Relaxed structures: SrNiCuGa

In SrNiCuGa, every Cu atom was replaced by Li, Ag or Au. Each began in the structure of SrNiCuGa, and the atoms and the lattice relaxed within its symmetry.

SrNiCuGa (R3m), relaxed in AM05 (Quantum ESPRESSO):
{"group": "R3m", "cell": {"a": 4.166, "c": 15.57}, "sites": [["Cu", "3a", 0, 0, 0.812], ["Ga", "3a", 0, 0, 0.5074], ["Ni", "3a", 0, 0, 0.1874], ["Sr", "3a", 0, 0, 0.0001]]}

SrNiCuGa (R3m), relaxed in BEEF-vdW (VASP):
{"group": "R3m", "cell": {"a": 4.273, "c": 15.82}, "sites": [["Cu", "3a", 0, 0, 0.8091], ["Ga", "3a", 0, 0, 0.5092], ["Ni", "3a", 0, 0, 0.1892], ["Sr", "3a", 0, 0, 0.9994]]}

SrNiCuGa (R3m), relaxed in HSE03 (our DFT code):
{"group": "R3m", "cell": {"a": 4.241, "c": 15.694}, "sites": [["Cu", "3a", 0, 0, 0.188], ["Ga", "3a", 0, 0, 0.4923], ["Ni", "3a", 0, 0, 0.813], ["Sr", "3a", 0, 0, 0.9998]]}

SrNiLiGa (R3m), relaxed in PBEsol (our DFT code):
{"group": "R3m", "cell": {"a": 4.236, "c": 15.654}, "sites": [["Ga", "3a", 0, 0, 0.4838], ["Li", "3a", 0, 0, 0.1955], ["Ni", "3a", 0, 0, 0.8083], ["Sr", "3a", 0, 0, 0.0055]]}

SrNiLiGa (R3m), relaxed in r2SCAN+rVV10 (our DFT code):
{"group": "R3m", "cell": {"a": 4.253, "c": 15.745}, "sites": [["Ga", "3a", 0, 0, 0.5153], ["Li", "3a", 0, 0, 0.8063], ["Ni", "3a", 0, 0, 0.1906], ["Sr", "3a", 0, 0, 0.9947]]}

SrNiLiGa (R3m), relaxed in HSE06 (our DFT code):
{"group": "R3m", "cell": {"a": 4.28, "c": 16.037}, "sites": [["Ga", "3a", 0, 0, 0.4846], ["Li", "3a", 0, 0, 0.1938], ["Ni", "3a", 0, 0, 0.8094], ["Sr", "3a", 0, 0, 0.0052]]}

SrNiAgGa (R3m), relaxed in PBEsol (our DFT code):
{"group": "R3m", "cell": {"a": 4.297, "c": 15.858}, "sites": [["Ag", "3a", 0, 0, 0.1992], ["Ga", "3a", 0, 0, 0.4823], ["Ni", "3a", 0, 0, 0.809], ["Sr", "3a", 0, 0, 0.0026]]}

SrNiAgGa (R3m), relaxed in r2SCAN+rVV10 (our DFT code):
{"group": "R3m", "cell": {"a": 4.307, "c": 15.942}, "sites": [["Ag", "3a", 0, 0, 0.1992], ["Ga", "3a", 0, 0, 0.482], ["Ni", "3a", 0, 0, 0.8092], ["Sr", "3a", 0, 0, 0.0027]]}

SrNiAgGa (R3m), relaxed in HSE06 (our DFT code):
{"group": "R3m", "cell": {"a": 4.375, "c": 15.964}, "sites": [["Ag", "3a", 0, 0, 0.1975], ["Ga", "3a", 0, 0, 0.4843], ["Ni", "3a", 0, 0, 0.8095], ["Sr", "3a", 0, 0, 0.0018]]}

SrNiAuGa (R3m), relaxed in PBEsol (our DFT code):
{"group": "R3m", "cell": {"a": 4.299, "c": 15.813}, "sites": [["Au", "3a", 0, 0, 0.1981], ["Ga", "3a", 0, 0, 0.4852], ["Ni", "3a", 0, 0, 0.8096], ["Sr", "3a", 0, 0, 0.0002]]}

SrNiAuGa (R3m), relaxed in AM05 (Quantum ESPRESSO):
{"group": "R3m", "cell": {"a": 4.299, "c": 15.842}, "sites": [["Au", "3a", 0, 0, 0.1978], ["Ga", "3a", 0, 0, 0.4853], ["Ni", "3a", 0, 0, 0.8098], ["Sr", "3a", 0, 0, 0.0003]]}

SrNiAuGa (R3m), relaxed in BEEF-vdW (VASP):
{"group": "R3m", "cell": {"a": 4.396, "c": 16.127}, "sites": [["Au", "3a", 0, 0, 0.7975], ["Ga", "3a", 0, 0, 0.519], ["Ni", "3a", 0, 0, 0.1923], ["Sr", "3a", 0, 0, 0.998]]}

SrNiAuGa (R3m), relaxed in r2SCAN+rVV10 (our DFT code):
{"group": "R3m", "cell": {"a": 4.302, "c": 15.905}, "sites": [["Au", "3a", 0, 0, 0.1983], ["Ga", "3a", 0, 0, 0.4848], ["Ni", "3a", 0, 0, 0.8097], ["Sr", "3a", 0, 0, 0.0004]]}

SrNiAuGa (R3m), relaxed in HSE03 (our DFT code):
{"group": "R3m", "cell": {"a": 4.366, "c": 15.917}, "sites": [["Au", "3a", 0, 0, 0.1961], ["Ga", "3a", 0, 0, 0.4878], ["Ni", "3a", 0, 0, 0.81], ["Sr", "3a", 0, 0, 0.9992]]}

SrNiAuGa (R3m), relaxed in HSE06 (our DFT code):
{"group": "R3m", "cell": {"a": 4.371, "c": 15.86}, "sites": [["Au", "3a", 0, 0, 0.1953], ["Ga", "3a", 0, 0, 0.4886], ["Ni", "3a", 0, 0, 0.8103], ["Sr", "3a", 0, 0, 0.9989]]}

SrNiAgGa (R3m), held on the lattice of SrNiCuGa, relaxed in r2SCAN (our DFT code):
{"group": "R3m", "cell": {"a": 4.193, "c": 15.757}, "sites": [["Ag", "3a", 0, 0, 0.7966], ["Ga", "3a", 0, 0, 0.5207], ["Ni", "3a", 0, 0, 0.1932], ["Sr", "3a", 0, 0, 0.9964]]}

SrNiAgGa (R3m), held on the lattice of SrNiCuGa, relaxed in PBEsol (our DFT code):
{"group": "R3m", "cell": {"a": 4.171, "c": 15.556}, "sites": [["Ag", "3a", 0, 0, 0.7959], ["Ga", "3a", 0, 0, 0.5206], ["Ni", "3a", 0, 0, 0.1939], ["Sr", "3a", 0, 0, 0.9964]]}

SrNiAgGa (R3m), held on the lattice of SrNiCuGa, relaxed in r2SCAN+rVV10 (our DFT code):
{"group": "R3m", "cell": {"a": 4.177, "c": 15.653}, "sites": [["Ag", "3a", 0, 0, 0.796], ["Ga", "3a", 0, 0, 0.5208], ["Ni", "3a", 0, 0, 0.1936], ["Sr", "3a", 0, 0, 0.9965]]}

SrNiAgGa (R3m), held on the lattice of SrNiCuGa, relaxed in HSE06 (our DFT code):
{"group": "R3m", "cell": {"a": 4.241, "c": 15.664}, "sites": [["Ag", "3a", 0, 0, 0.2028], ["Ga", "3a", 0, 0, 0.4811], ["Ni", "3a", 0, 0, 0.8062], ["Sr", "3a", 0, 0, 0.003]]}
